Relaxed structures: YBi

One point defect at a time was put into YBi: Y vacancy; Bi vacancy; Y interstitial. The perfect cell has 32 atoms. Its lattice was held, and the atoms relaxed.

A neutral Y vacancy in YBi (Fm-3m), 32-atom cell, relaxed in PBE (Quantum ESPRESSO):
{"group": "Im-3m", "cell": {"a": 12.668}, "sites": [["Bi", "8c", 0.25, 0.25, 0.25], ["Bi", "12d", 0, 0.25, 0.5], ["Bi", "12e", 0, 0, 0.2454], ["Y", "6b", 0, 0, 0.5], ["Y", "24h", 0, 0.2485, 0.2485]]}

A neutral Bi vacancy in YBi (Fm-3m), 32-atom cell, relaxed in PBE (Quantum ESPRESSO):
{"group": "Im-3m", "cell": {"a": 12.668}, "sites": [["Bi", "6b", 0, 0, 0.5], ["Bi", "24h", 0, 0.2488, 0.2488], ["Y", "8c", 0.25, 0.25, 0.25], ["Y", "12d", 0, 0.25, 0.5], ["Y", "12e", 0, 0, 0.2514]]}

A neutral Y interstitial in YBi (Fm-3m), 32-atom cell, relaxed in PBE (Quantum ESPRESSO):
{"group": "I-43m", "cell": {"a": 12.668}, "sites": [["Bi", "8c", 0.1301, 0.1301, 0.1301], ["Bi", "24g", 0.1188, 0.3749, 0.3749], ["Y", "2a", 0, 0, 0], ["Y", "8c", 0.1441, 0.1441, 0.8559], ["Y", "24g", 0.1241, 0.3755, 0.6245]]}
